Computed properties of Ta5W3 (Cmmm)

The starting structure is a calculated one from the Alexandria database (agm003264879).

r2SCAN: meta-GGA DFT (our DFT code), gave the structure
PBEsol: plane-wave DFT (our DFT code), relaxed for itself

Computing times, on virtual CPUs of a shared AMD EPYC server
Method | k-points | One run
r2SCAN (our DFT code) | 8×8×9 | 90 s on 1 CPU
PBEsol (our DFT code) | 8×8×9 | 68 s on 1 CPU
MS-PBEl (VASP) | 8×8×9 | not given
rSCAN (VASP) | 8×8×9 | not given
HSE06 (our DFT code) | 7×7×7 | 57 s on 8 CPUs
HSEsol (our DFT code) | 7×7×7 | 59 s on 8 CPUs
One run is the wall time to compute the 8-atom cell from scratch, at fixed geometry with those k-points, plus any analysis of its bands, orbitals and charges, which differs between methods.

The resistivity is only the part that phonons cause in a perfect, ordered crystal, by the Boltzmann equation with harmonic phonons and no thermal expansion. In tests, half of 74 compounds measured 1.1 to 2 times r2SCAN's value, or 1.2 to 2.1 times PBEsol's, in part from their defects. A quarter measured more, carbides often several times as much, and a few about a third less than was computed. Spin-orbit coupling is left out, and can matter with Ta or W: in tests with Ta, W, Re, Ir and Pt, leaving it out put the resistivity 4 to 36% low. The mean over directions is the inverse of the mean conductivity, and is near a polycrystal's value.

The crystal is orthorhombic (Cmmm). Its primitive cell in POSCAR format:
Ta5W3
1.0
3.2467 -4.5818 0
3.2467 4.5818 0
0 0 4.5957
Ta W
5 3
Direct
0 0 0
0 0.5 0
0.5 0 0
0.2545 0.2545 0.5
0.7455 0.7455 0.5
0.5 0.5 0
0.7523 0.2477 0.5
0.2477 0.7523 0.5

Method | Formation energy (eV/atom) | Volume per atom (Å³) | Resistivity from phonons at 300 K (mean over directions), in μΩ cm | Bulk modulus (GPa)
r2SCAN | −0.064 | 17.09 | 11.5 | n/a
PBEsol | −0.067 | 16.78 | 9.9 | 247

It has no band gap in r2SCAN, and the states at the Fermi level are mainly Ta d and W d. It has none in HSE06 or HSEsol either. The machine-learned potential PET-MAD-S 1.6 disagrees on the bulk modulus, giving 171 GPa.

At 0 K, r2SCAN finds no imaginary vibration in a supercell of 96 atoms.